Sr2CoTeO6 (P21/c)

The starting structure is Materials Project mp-561642.

Method
VASP relaxed the atoms and the lattice in PBE+U, with PBE PAW potentials (O, Co, Sr_sv, Te), a 520 eV cutoff, Gaussian smearing of 0.05 eV, U = 3.32 eV on Co d and 4×4×3 k-points along the computed cell's own vectors. r2SCAN was run once at that geometry, with no U, from the same starting spins. The spins are collinear and spin–orbit coupling is left out, so no moment has an orbital part. An atom's moment is the part within a sphere round it, so the atoms' moments needn't add up to the cell's. In a test, such moments on V to Ni lay typically 0.2 to 0.4 μB from measured ordered moments. In a test, a search of spin orders like the one below ended with antiparallel spins for three in four known antiferromagnets, and with parallel ones for seven in eight ferromagnets.

Computing times, on virtual CPUs of a shared Intel Xeon server
Method | k-points | Work | Runs | Total CPU time
PBE+U (VASP) | 4×4×3 | 1 cell of 20 atoms, relaxed | 7 | 3.1 h
r2SCAN (VASP) | 4×4×3 | 1 cell of 20 atoms, fixed geometry | 1 | 88 min
A total includes any relaxation, mostly from another method's geometry, and further runs for band edges, spin states, other properties or references, whose cells and meshes can differ.

The PBE+U formation energy is against the pure elements, each relaxed by the same method but with no U on Co. It includes the fitted corrections of Wang et al. (2021) that the Materials Project uses: −0.687 eV for each O and −1.638 eV for each Co. In a test on known compounds, such values lay typically 0.05 eV per atom from measured enthalpies, and over 0.18 in one case of ten. It doesn't show whether the crystal is stable against other compounds.

Structure
The crystal is monoclinic (P21/c). Its 20-atom cell in POSCAR format:
Sr2CoTeO6
1.0
5.7049 0.0194 0.0026
-0.0195 5.7228 0.0069
-0.0036 -0.0325 7.9812
O Co Sr Te
12 2 4 2
Direct
0.7874 0.2346 0.4696
0.2874 0.2654 0.0304
0.2126 0.7654 0.5304
0.7126 0.7346 0.9696
0.2673 0.2902 0.4684
0.2327 0.7902 0.9684
0.7673 0.2098 0.0316
0.7327 0.7098 0.5316
0.0091 0.4403 0.7418
0.4909 0.9403 0.2418
0.9909 0.5597 0.2582
0.5091 0.0597 0.7582
0.5 0 0.5
0 0.5 0
0.5225 0.4964 0.2502
0.9775 0.9964 0.7502
0.4775 0.5036 0.7498
0.0225 0.0036 0.2498
0.5 0 0
0 0.5 0.5

Spin moments in μB, in the same order of atoms:
PBE+U: 0.02 −0.02 0.02 −0.02 0.02 −0.02 −0.02 0.02 −0.01 0.01 −0.01 0.01 2.71 −2.71 0.00 0.00 0.00 0.00 −0.02 0.02
r2SCAN: 0.02 −0.02 0.02 −0.02 0.02 −0.02 −0.02 0.02 −0.01 0.01 −0.01 0.01 2.67 −2.67 0.00 0.00 0.00 0.00 −0.02 0.02

Results
Net spin moment of the 20-atom cell: PBE+U gives 0.00 μB, r2SCAN gives 0.00 μB
Formation energy: PBE+U gives −2.340 eV/atom
Volume: PBE+U gives 13.03 Å³ per atom

In PBE+U the state given has antiparallel spins that cancel, and a gap at the computed k-points. Its spins started with sizes of 4 μB on Co. The crystal was first relaxed from a start with parallel spins, and one other pattern of signs was then tried at that geometry. That lay 7 meV per atom of Co below the first state, so it was relaxed in its turn and is the one given. The first had parallel spins, with a net moment of 6.00 μB for this cell. So small a difference leaves the true order open. The relaxation kept the symmetry of the atoms and their starting spins. Any distortions of under 0.02 Å were then averaged out. The crystal started in the space group P-1 and ended in P21/c. That change may belong to this one state at 0 K, and need not be seen in a sample.

Experiment
The measured ordered moment of Co is 2.15 μB at 3 K (Augsburger et al., 2005; one of 2 reports; it includes the orbital moment), while PBE+U gives 2.71 μB.